Relaxed structures: PtAu2

One point defect at a time was put into PtAu2: Pt vacancy; Pt interstitial. The perfect cell has 27 atoms. Its lattice was held, and the atoms relaxed.

A neutral Pt vacancy in PtAu2 (I4/mmm), 27-atom cell, relaxed in r2SCAN:
{"group": "I4/mmm", "cell": {"a": 8.591, "c": 12.216}, "sites": [["Au", "4e", 0, 0, 0.3318], ["Au", "16m", 0.1635, 0.1635, 0.1563], ["Au", "16n", 0, 0.3315, 0.3335], ["Pt", "8h", 0.1662, 0.1662, 0.5], ["Pt", "8i", 0, 0.337, 0]]}

A neutral Pt vacancy in PtAu2 (I4/mmm), 27-atom cell, relaxed in PBEsol:
{"group": "I4/mmm", "cell": {"a": 8.538, "c": 12.064}, "sites": [["Au", "4e", 0, 0, 0.3322], ["Au", "16m", 0.1638, 0.1638, 0.1573], ["Au", "16n", 0, 0.3315, 0.3335], ["Pt", "8h", 0.1665, 0.1665, 0.5], ["Pt", "8i", 0, 0.3367, 0]]}

A neutral Pt interstitial in PtAu2 (I4/mmm), 27-atom cell, relaxed in r2SCAN:
{"group": "Fmmm", "cell": {"a": 12.149, "b": 12.149, "c": 12.216}, "sites": [["Au", "8i", 0, 0, 0.3511], ["Au", "16m", 0, 0.1603, 0.1931], ["Au", "16n", 0.167, 0, 0.1636], ["Au", "32p", 0.1673, 0.1671, 0.336], ["Pt", "8g", 0.1649, 0, 0.5], ["Pt", "8h", 0, 0.095, 0], ["Pt", "8h", 0, 0.1795, 0.5], ["Pt", "16o", 0.1868, 0.1664, 0]]}

A neutral Pt interstitial in PtAu2 (I4/mmm), 27-atom cell, relaxed in PBEsol:
{"group": "Fmmm", "cell": {"a": 12.064, "b": 12.075, "c": 12.075}, "sites": [["Au", "8g", 0.1496, 0, 0.5], ["Au", "16n", 0.1927, 0, 0.1612], ["Au", "16o", 0.1634, 0.1663, 0], ["Au", "32p", 0.1643, 0.1677, 0.3335], ["Pt", "8h", 0, 0.1653, 0.5], ["Pt", "8i", 0, 0, 0.0943], ["Pt", "8i", 0, 0, 0.3207], ["Pt", "16m", 0, 0.1857, 0.1676]]}
